Relaxed structures: TlTaSe3

Films of TlTaSe3 with (001) faces were cut to different thicknesses. Each has the bulk's composition, and bare surfaces. The in-plane lattice was held at the bulk's, and all atoms relaxed.

TlTaSe3 (Pnma), relaxed in HSE06:
{"group": "Pnma", "cell": {"a": 9.819, "b": 3.656, "c": 15.166}, "sites": [["Se", "4c", 0.0274, 0.25, 0.5964], ["Se", "4c", 0.1918, 0.25, 0.9984], ["Se", "4c", 0.2412, 0.25, 0.282], ["Ta", "4c", 0.1577, 0.25, 0.4286], ["Tl", "4c", 0.0066, 0.25, 0.8273]]}

TlTaSe3 (Pnma), relaxed in PBEsol:
{"group": "Pnma", "cell": {"a": 9.419, "b": 3.603, "c": 14.719}, "sites": [["Se", "4c", 0.0305, 0.25, 0.6001], ["Se", "4c", 0.1803, 0.25, 0.0009], ["Se", "4c", 0.2451, 0.75, 0.7779], ["Ta", "4c", 0.1616, 0.25, 0.4283], ["Tl", "4c", 0.0166, 0.75, 0.1711]]}

TlTaSe3 (Pnma), relaxed in r2SCAN:
{"group": "Pnma", "cell": {"a": 9.68, "b": 3.664, "c": 15.042}, "sites": [["Se", "4c", 0.0254, 0.25, 0.5985], ["Se", "4c", 0.1868, 0.25, 0.9999], ["Se", "4c", 0.2476, 0.75, 0.7819], ["Ta", "4c", 0.1614, 0.25, 0.4284], ["Tl", "4c", 0.0138, 0.75, 0.1714]]}

TlTaSe3 (Pnma), relaxed in r2SCAN+D3(BJ)-ATM:
{"group": "Pnma", "cell": {"a": 9.57, "b": 3.649, "c": 14.859}, "sites": [["Se", "4c", 0.0261, 0.25, 0.5998], ["Se", "4c", 0.184, 0.25, 0.0009], ["Se", "4c", 0.2439, 0.75, 0.7806], ["Ta", "4c", 0.1625, 0.25, 0.4284], ["Tl", "4c", 0.0207, 0.75, 0.1713]]}

The (001) surface of TlTaSe3 (Pnma), 7.4 Å film, relaxed in HSE06:
10
Lattice="9.7761 0 0 0 3.6564 0 0 0 19.5451" pbc="T T F"
Se 2.525 2.742 6.451
Tl 0.237 0.914 7.327
Se 5.19 0.914 8.299
Ta 3.392 2.742 8.651
Se 1.911 0.914 9.764
Se 7.865 2.742 9.782
Ta 6.384 0.914 10.895
Se 4.586 2.742 11.246
Tl 9.54 2.742 12.218
Se 7.251 0.914 13.094

The (001) surface of TlTaSe3 (Pnma), 7.4 Å film, relaxed in PBEsol:
10
Lattice="9.4072 0 0 0 3.6035 0 0 0 19.5451" pbc="T T F"
Se 2.317 2.703 6.469
Tl 0.074 0.901 7.394
Se 5.027 0.901 8.294
Ta 3.226 2.703 8.66
Se 7.654 2.703 9.748
Se 1.753 0.901 9.797
Ta 6.182 0.901 10.885
Se 4.381 2.703 11.251
Tl 9.334 2.703 12.151
Se 7.09 0.901 13.076

The (001) surface of TlTaSe3 (Pnma), 7.4 Å film, relaxed in r2SCAN:
10
Lattice="9.6803 0 0 0 3.6643 0 0 0 19.5451" pbc="T T F"
Se 2.412 2.748 6.461
Tl 0.113 0.916 7.367
Se 5.123 0.916 8.281
Ta 3.332 2.748 8.64
Se 1.856 0.916 9.769
Se 7.825 2.748 9.776
Ta 6.348 0.916 10.905
Se 4.557 2.748 11.264
Tl 9.567 2.748 12.179
Se 7.268 0.916 13.084

The (001) surface of TlTaSe3 (Pnma), 7.4 Å film, relaxed in r2SCAN+D3(BJ)-ATM:
10
Lattice="9.5867 0 0 0 3.6486 0 0 0 19.5451" pbc="T T F"
Se 2.369 2.736 6.465
Tl 0.059 0.912 7.374
Se 5.086 0.912 8.28
Ta 3.292 2.736 8.64
Se 1.813 0.912 9.768
Se 7.774 2.736 9.777
Ta 6.295 0.912 10.905
Se 4.501 2.736 11.265
Tl 9.528 2.736 12.171
Se 7.218 0.912 13.08

The (001) surface of TlTaSe3 (Pnma), 14.7 Å film, relaxed in HSE06:
20
Lattice="9.7761 0 0 0 3.6564 0 0 0 26.9162" pbc="T T F"
Se 2.483 2.742 6.341
Tl 0.184 0.914 7.248
Se 5.165 0.914 8.177
Ta 3.36 2.742 8.53
Se 1.893 0.914 9.656
Se 7.892 2.742 9.689
Ta 6.403 0.914 10.735
Se 4.593 2.742 11.115
Tl 9.688 2.742 12.312
Se 7.218 0.914 12.965
Se 2.33 0.914 13.951
Tl 4.8 2.742 14.604
Se 9.481 2.742 15.801
Ta 1.515 0.914 16.181
Se 3.004 2.742 17.227
Se 6.781 0.914 17.26
Ta 8.248 2.742 18.387
Se 0.277 0.914 18.739
Tl 5.072 0.914 19.668
Se 7.371 2.742 20.575

The (001) surface of TlTaSe3 (Pnma), 14.7 Å film, relaxed in PBEsol:
20
Lattice="9.4072 0 0 0 3.6035 0 0 0 26.9162" pbc="T T F"
Se 2.275 2.703 6.473
Tl 0.015 0.901 7.423
Se 4.997 0.901 8.283
Ta 3.19 2.703 8.654
Se 1.726 0.901 9.802
Se 7.686 2.703 9.771
Ta 6.187 0.901 10.828
Se 4.384 2.703 11.238
Tl 0.106 2.703 12.325
Se 7.064 0.901 13.048
Se 2.36 0.901 13.868
Tl 4.81 2.703 14.591
Se 9.088 2.703 15.678
Ta 1.483 0.901 16.088
Se 6.43 0.901 17.114
Se 2.982 2.703 17.145
Ta 7.894 2.703 18.262
Se 0.293 0.901 18.633
Tl 4.719 0.901 19.493
Se 6.978 2.703 20.443

The (001) surface of TlTaSe3 (Pnma), 14.7 Å film, relaxed in r2SCAN:
20
Lattice="9.6803 0 0 0 3.6643 0 0 0 26.9162" pbc="T T F"
Se 2.366 2.748 6.386
Tl 0.052 0.916 7.322
Se 5.09 0.916 8.194
Ta 3.293 2.748 8.555
Se 1.829 0.916 9.698
Se 7.844 2.748 9.706
Ta 6.363 0.916 10.769
Se 4.561 2.748 11.169
Tl 0.081 2.748 12.306
Se 7.243 0.916 12.979
Se 2.402 0.916 13.937
Tl 4.922 2.748 14.61
Se 9.401 2.748 15.747
Ta 1.523 0.916 16.147
Se 6.669 0.916 17.218
Se 3.004 2.748 17.21
Ta 8.133 2.748 18.361
Se 0.25 0.916 18.722
Tl 4.892 0.916 19.594
Se 7.206 2.748 20.53

The (001) surface of TlTaSe3 (Pnma), 14.7 Å film, relaxed in r2SCAN+D3(BJ)-ATM:
20
Lattice="9.5867 0 0 0 3.6486 0 0 0 26.9162" pbc="T T F"
Se 2.32 2.736 6.44
Tl 9.582 0.912 7.378
Se 5.049 0.912 8.237
Ta 3.249 2.736 8.605
Se 1.785 0.912 9.749
Se 7.79 2.736 9.743
Ta 6.308 0.912 10.806
Se 4.508 2.736 11.215
Tl 0.14 2.736 12.317
Se 7.203 0.912 13.008
Se 2.41 0.912 13.909
Tl 4.933 2.736 14.599
Se 9.301 2.736 15.701
Ta 1.514 0.912 16.111
Se 6.578 0.912 17.167
Se 2.996 2.736 17.173
Ta 8.043 2.736 18.311
Se 0.256 0.912 18.679
Tl 4.789 0.912 19.538
Se 7.113 2.736 20.476

The (001) surface of TlTaSe3 (Pnma), 22.1 Å film, relaxed in HSE06:
30
Lattice="9.7761 0 0 0 3.6564 0 0 0 34.2872" pbc="T T F"
Se 2.492 2.742 6.256
Tl 0.194 0.914 7.168
Se 5.177 0.914 8.088
Ta 3.373 2.742 8.444
Se 1.908 0.914 9.573
Se 7.906 2.742 9.594
Ta 6.418 0.914 10.643
Se 4.61 2.742 11.027
Tl 9.705 2.742 12.214
Se 7.24 0.914 12.871
Se 2.37 0.914 13.842
Tl 4.849 2.742 14.53
Se 9.508 2.742 15.682
Ta 1.549 0.914 16.063
Se 3.024 2.742 17.123
Se 6.752 0.914 17.164
Ta 8.227 2.742 18.224
Se 0.268 0.914 18.606
Tl 4.927 0.914 19.757
Se 7.406 2.742 20.445
Se 2.537 2.742 21.416
Tl 0.071 0.914 22.073
Se 5.166 0.914 23.261
Ta 3.358 2.742 23.644
Se 1.87 0.914 24.693
Se 7.868 2.742 24.715
Ta 6.403 0.914 25.844
Se 4.599 2.742 26.199
Tl 9.582 2.742 27.12
Se 7.284 0.914 28.031

The (001) surface of TlTaSe3 (Pnma), 22.1 Å film, relaxed in PBEsol:
30
Lattice="9.4072 0 0 0 3.6035 0 0 0 34.2872" pbc="T T F"
Se 2.289 2.703 6.476
Tl 0.029 0.901 7.425
Se 5.011 0.901 8.284
Ta 3.205 2.703 8.656
Se 1.74 0.901 9.804
Se 7.699 2.703 9.77
Ta 6.201 0.901 10.829
Se 4.399 2.703 11.241
Tl 0.124 2.703 12.322
Se 7.085 0.901 13.047
Se 2.392 0.901 13.87
Tl 4.858 2.703 14.619
Se 9.117 2.703 15.671
Ta 1.52 0.901 16.085
Se 6.397 0.901 17.135
Se 3.01 2.703 17.153
Ta 7.887 2.703 18.202
Se 0.291 0.901 18.616
Tl 4.549 0.901 19.668
Se 7.016 2.703 20.418
Se 2.322 2.703 21.24
Tl 9.283 0.901 21.965
Se 5.008 0.901 23.046
Ta 3.206 2.703 23.458
Se 1.708 0.901 24.517
Se 7.667 2.703 24.483
Ta 6.202 0.901 25.631
Se 4.396 2.703 26.003
Tl 9.378 2.703 26.863
Se 7.119 0.901 27.811

The (001) surface of TlTaSe3 (Pnma), 22.1 Å film, relaxed in r2SCAN:
30
Lattice="9.6803 0 0 0 3.6643 0 0 0 34.2872" pbc="T T F"
Se 2.385 2.748 6.313
Tl 0.071 0.916 7.25
Se 5.111 0.916 8.118
Ta 3.314 2.748 8.482
Se 1.851 0.916 9.626
Se 7.865 2.748 9.629
Ta 6.384 0.916 10.691
Se 4.584 2.748 11.094
Tl 0.1 2.748 12.23
Se 7.267 0.916 12.901
Se 2.44 0.916 13.861
Tl 4.972 2.748 14.561
Se 9.434 2.748 15.663
Ta 1.563 0.916 16.066
Se 6.648 0.916 17.147
Se 3.032 2.748 17.14
Ta 8.117 2.748 18.221
Se 0.247 0.916 18.624
Tl 4.708 0.916 19.726
Se 7.241 2.748 20.427
Se 2.414 2.748 21.386
Tl 9.58 0.916 22.057
Se 5.097 0.916 23.193
Ta 3.296 2.748 23.596
Se 1.815 0.916 24.659
Se 7.83 2.748 24.661
Ta 6.367 0.916 25.805
Se 4.569 2.748 26.169
Tl 9.609 2.748 27.037
Se 7.295 0.916 27.974

The (001) surface of TlTaSe3 (Pnma), 22.1 Å film, relaxed in r2SCAN+D3(BJ)-ATM:
30
Lattice="9.5867 0 0 0 3.6486 0 0 0 34.2872" pbc="T T F"
Se 2.35 2.736 6.415
Tl 0.025 0.912 7.353
Se 5.079 0.912 8.211
Ta 3.28 2.736 8.58
Se 1.815 0.912 9.724
Se 7.819 2.736 9.715
Ta 6.337 0.912 10.779
Se 4.538 2.736 11.19
Tl 0.169 2.736 12.287
Se 7.237 0.912 12.98
Se 2.45 0.912 13.882
Tl 4.987 2.736 14.595
Se 9.339 2.736 15.663
Ta 1.559 0.912 16.08
Se 6.56 0.912 17.131
Se 3.027 2.736 17.156
Ta 8.028 2.736 18.207
Se 0.248 0.912 18.625
Tl 4.6 0.912 19.692
Se 7.137 2.736 20.405
Se 2.35 2.736 21.308
Tl 9.417 0.912 22.001
Se 5.049 0.912 23.097
Ta 3.25 2.736 23.508
Se 1.768 0.912 24.572
Se 7.772 2.736 24.563
Ta 6.307 0.912 25.707
Se 4.508 2.736 26.077
Tl 9.562 2.736 26.934
Se 7.237 0.912 27.872
